Relaxed structures: TaNb7

In TaNb7, every Nb atom was replaced by V, Hf or W. Each began in the structure of TaNb7, and the atoms and the lattice relaxed within its symmetry.

TaNb7 (I4/mmm), relaxed in HISS+SOC:
{"group": "I4/mmm", "cell": {"a": 4.662, "c": 13.179}, "sites": [["Nb", "2b", 0, 0, 0.5], ["Nb", "4e", 0, 0, 0.2474], ["Nb", "8g", 0, 0.5, 0.1258], ["Ta", "2a", 0, 0, 0]]}

TaNb7 (I4/mmm), relaxed in HSE06:
{"group": "I4/mmm", "cell": {"a": 4.664, "c": 13.152}, "sites": [["Nb", "2b", 0, 0, 0.5], ["Nb", "4e", 0, 0, 0.2479], ["Nb", "8g", 0, 0.5, 0.1256], ["Ta", "2a", 0, 0, 0]]}

TaV7 (I4/mmm), relaxed in HSE06:
{"group": "I4/mmm", "cell": {"a": 4.27, "c": 12.034}, "sites": [["Ta", "2a", 0, 0, 0], ["V", "2b", 0, 0, 0.5], ["V", "4e", 0, 0, 0.2516], ["V", "8g", 0, 0.5, 0.1312]]}

TaHf7 (I4/mmm), unstable to distortion according to a learned potential, relaxed in r2SCAN:
{"group": "I4/mmm", "cell": {"a": 5.186, "c": 12.869}, "sites": [["Hf", "2b", 0, 0, 0.5], ["Hf", "4e", 0, 0, 0.2438], ["Hf", "8g", 0, 0.5, 0.1169], ["Ta", "2a", 0, 0, 0]]}

TaHf7 (I4/mmm), unstable to distortion according to a learned potential, relaxed in HSE06:
{"group": "I4/mmm", "cell": {"a": 5.21, "c": 13.032}, "sites": [["Hf", "2b", 0, 0, 0.5], ["Hf", "4e", 0, 0, 0.2436], ["Hf", "8g", 0, 0.5, 0.1151], ["Ta", "2a", 0, 0, 0]]}

TaW7 (I4/mmm), relaxed in r2SCAN:
{"group": "I4/mmm", "cell": {"a": 4.497, "c": 12.746}, "sites": [["Ta", "2a", 0, 0, 0], ["W", "2b", 0, 0, 0.5], ["W", "4e", 0, 0, 0.2494], ["W", "8g", 0, 0.5, 0.1262]]}

TaW7 (I4/mmm), relaxed in HISS+SOC:
{"group": "I4/mmm", "cell": {"a": 4.491, "c": 12.714}, "sites": [["Ta", "2a", 0, 0, 0], ["W", "2b", 0, 0, 0.5], ["W", "4e", 0, 0, 0.2493], ["W", "8g", 0, 0.5, 0.1264]]}

TaW7 (I4/mmm), relaxed in HSE06:
{"group": "I4/mmm", "cell": {"a": 4.495, "c": 12.702}, "sites": [["Ta", "2a", 0, 0, 0], ["W", "2b", 0, 0, 0.5], ["W", "4e", 0, 0, 0.2493], ["W", "8g", 0, 0.5, 0.1263]]}

TaHf7 (I4/mmm), held on the lattice of TaNb7, relaxed in PBEsol:
{"group": "I4/mmm", "cell": {"a": 4.622, "c": 13.125}, "sites": [["Hf", "2b", 0, 0, 0.5], ["Hf", "4e", 0, 0, 0.2489], ["Hf", "8g", 0, 0.5, 0.1208], ["Ta", "2a", 0, 0, 0]]}

TaHf7 (I4/mmm), held on the lattice of TaNb7, relaxed in r2SCAN:
{"group": "I4/mmm", "cell": {"a": 4.667, "c": 13.239}, "sites": [["Hf", "2b", 0, 0, 0.5], ["Hf", "4e", 0, 0, 0.2484], ["Hf", "8g", 0, 0.5, 0.1204], ["Ta", "2a", 0, 0, 0]]}

TaHf7 (I4/mmm), held on the lattice of TaNb7, relaxed in HSE06:
{"group": "I4/mmm", "cell": {"a": 4.664, "c": 13.153}, "sites": [["Hf", "2b", 0, 0, 0.5], ["Hf", "4e", 0, 0, 0.2468], ["Hf", "8g", 0, 0.5, 0.1191], ["Ta", "2a", 0, 0, 0]]}
